Relaxed structures: Sc6As4SeS

In Sc6As4SeS, every As atom was replaced by P, Sb or Bi. Each began in the structure of Sc6As4SeS, and the atoms and the lattice relaxed within its symmetry.

Sc6P4SeS (C2), relaxed in PBEsol (VASP):
{"group": "C2", "cell": {"a": 6.459, "b": 11.152, "c": 6.441, "beta": 109.55}, "sites": [["P", "2a", 0, 0.4133, 0], ["P", "2a", 0, 0.7502, 0], ["P", "2b", 0, 0.5828, 0.5], ["P", "2b", 0, 0.9181, 0.5], ["S", "2a", 0, 0.0862, 0], ["Sc", "4c", 0.239, 0.7516, 0.7531], ["Sc", "4c", 0.2393, 0.5782, 0.2465], ["Sc", "4c", 0.2446, 0.9203, 0.2454], ["Se", "2b", 0, 0.2491, 0.5]]}

Sc6Sb4SeS (C2), relaxed in PBEsol (VASP):
{"group": "C2", "cell": {"a": 6.964, "b": 11.929, "c": 6.865, "beta": 109.26}, "sites": [["S", "2b", 0, 0.5814, 0.5], ["Sb", "2a", 0, 0.0849, 0], ["Sb", "2a", 0, 0.4067, 0], ["Sb", "2b", 0, 0.247, 0.5], ["Sb", "2b", 0, 0.9233, 0.5], ["Sc", "4c", 0.2246, 0.5867, 0.2454], ["Sc", "4c", 0.2259, 0.7418, 0.7375], ["Sc", "4c", 0.2412, 0.422, 0.7418], ["Se", "2a", 0, 0.7555, 0]]}

Sc6Bi4SeS (C2), relaxed in PBEsol (VASP):
{"group": "C2", "cell": {"a": 7.118, "b": 12.09, "c": 6.94, "beta": 109.17}, "sites": [["Bi", "2a", 0, 0.0859, 0], ["Bi", "2a", 0, 0.4027, 0], ["Bi", "2b", 0, 0.2454, 0.5], ["Bi", "2b", 0, 0.9268, 0.5], ["S", "2b", 0, 0.5803, 0.5], ["Sc", "4c", 0.2127, 0.589, 0.2433], ["Sc", "4c", 0.2148, 0.739, 0.7348], ["Sc", "4c", 0.2394, 0.4229, 0.7401], ["Se", "2a", 0, 0.7571, 0]]}

Sc6P4SeS (C2), held on the lattice of Sc6As4SeS, relaxed in r2SCAN (VASP):
{"group": "C2", "cell": {"a": 6.668, "b": 11.528, "c": 6.661, "beta": 109.54}, "sites": [["P", "2a", 0, 0.4137, 0], ["P", "2a", 0, 0.7502, 0], ["P", "2b", 0, 0.583, 0.5], ["P", "2b", 0, 0.9183, 0.5], ["S", "2a", 0, 0.0854, 0], ["Sc", "4c", 0.2358, 0.5771, 0.2479], ["Sc", "4c", 0.2358, 0.7531, 0.7536], ["Sc", "4c", 0.2448, 0.9203, 0.2459], ["Se", "2b", 0, 0.2486, 0.5]]}

Sc6P4SeS (C2), held on the lattice of Sc6As4SeS, relaxed in PBEsol (VASP):
{"group": "C2", "cell": {"a": 6.588, "b": 11.39, "c": 6.581, "beta": 109.52}, "sites": [["P", "2a", 0, 0.4134, 0], ["P", "2a", 0, 0.7502, 0], ["P", "2b", 0, 0.5829, 0.5], ["P", "2b", 0, 0.9182, 0.5], ["S", "2a", 0, 0.0858, 0], ["Sc", "4c", 0.2373, 0.7524, 0.7535], ["Sc", "4c", 0.2374, 0.5776, 0.2471], ["Sc", "4c", 0.2445, 0.9204, 0.2455], ["Se", "2b", 0, 0.2489, 0.5]]}
